Relaxed structures: Ba2SrCaSe3S

In Ba2SrCaSe3S, a fraction x of the Sr atoms was replaced by Pb. Every composition used one cell of 16 atoms with 2 of these sites, and the atoms and the lattice relaxed.

Ba4SrPbCa2Se6S2 (P1), relaxed in PBEsol:
16
Lattice="-0.002 8.8112 -0.0022 7.642 -4.4073 0.003 -5.0973 0.003 -7.1851" pbc="T T T"
Ba 2.553 -0.022 -7.159
Ba -1.34 2.221 -7.164
Ba 2.52 4.438 -7.133
S 3.85 -2.202 -5.224
Se -0.076 -0.008 -5.237
Se 3.826 2.207 -5.205
Se -0.092 4.407 -5.237
Ca 5.035 -0.043 -3.595
Ca 4.99 4.448 -3.569
Pb 1.255 6.6 -3.572
Sr 1.257 2.242 -3.549
Se 2.555 0.003 -1.91
Se -1.356 2.204 -1.937
S 2.568 4.383 -1.89
Se -1.339 6.611 -1.932
Ba 3.762 6.578 -0.012

Ba4SrPbCa2Se6S2 (P1), relaxed in r2SCAN:
16
Lattice="-0.0029 8.9262 -0.0032 7.743 -4.4656 0.0031 -5.164 0.0043 -7.2884" pbc="T T T"
Ba 2.59 -0.023 -7.263
Ba -1.354 2.248 -7.268
Ba 2.555 4.498 -7.234
S 3.907 -2.23 -5.298
Se -0.074 -0.01 -5.308
Se 3.876 2.237 -5.279
Se -0.093 4.465 -5.309
Ca 5.101 -0.046 -3.649
Sr 1.274 2.272 -3.6
Ca 5.054 4.507 -3.621
Pb 1.25 6.698 -3.624
Se -1.374 2.233 -1.967
Se -1.354 6.698 -1.964
Se 2.587 0.001 -1.942
S 2.604 4.436 -1.92
Ba 3.811 6.662 -0.015

Ba2PbCaSe3S (P1), relaxed in PBEsol:
16
Lattice="0.0002 8.7978 0.0004 7.6546 -4.3987 0.0145 -5.1186 -0.0004 -7.1588" pbc="T T T"
Ba -1.36 2.221 -7.145
Ba -5.105 4.374 -7.147
Ba 2.511 4.425 -7.094
Ba -1.342 6.578 -7.145
S 3.848 -2.201 -5.197
Se -0.083 0.007 -5.208
Se 3.821 2.2 -5.165
Se -0.103 4.392 -5.207
Ca 5.036 -0.049 -3.569
Pb 1.241 2.217 -3.547
Ca 4.987 4.447 -3.539
Pb 1.269 6.575 -3.54
Se 2.56 -0.009 -1.895
Se -1.371 2.198 -1.927
S 2.587 4.412 -1.865
Se -1.343 6.599 -1.93

Ba2PbCaSe3S (P1), relaxed in r2SCAN:
16
Lattice="0.0009 8.9148 0.0005 7.7503 -4.4566 0.0123 -5.1806 -0.0009 -7.2604" pbc="T T T"
Ba -1.374 2.251 -7.252
Ba -5.164 4.432 -7.248
Ba 2.546 4.484 -7.196
Ba -1.354 6.667 -7.244
S 3.901 -2.231 -5.271
Se -0.081 0.012 -5.278
Se -0.102 4.447 -5.278
Se 3.869 2.23 -5.236
Ca 5.101 -0.051 -3.622
Pb 1.249 2.236 -3.608
Ca 5.05 4.509 -3.591
Pb 1.28 6.662 -3.584
Se -1.387 2.227 -1.957
Se -1.355 6.686 -1.96
Se 2.592 -0.012 -1.929
S 2.622 4.478 -1.897
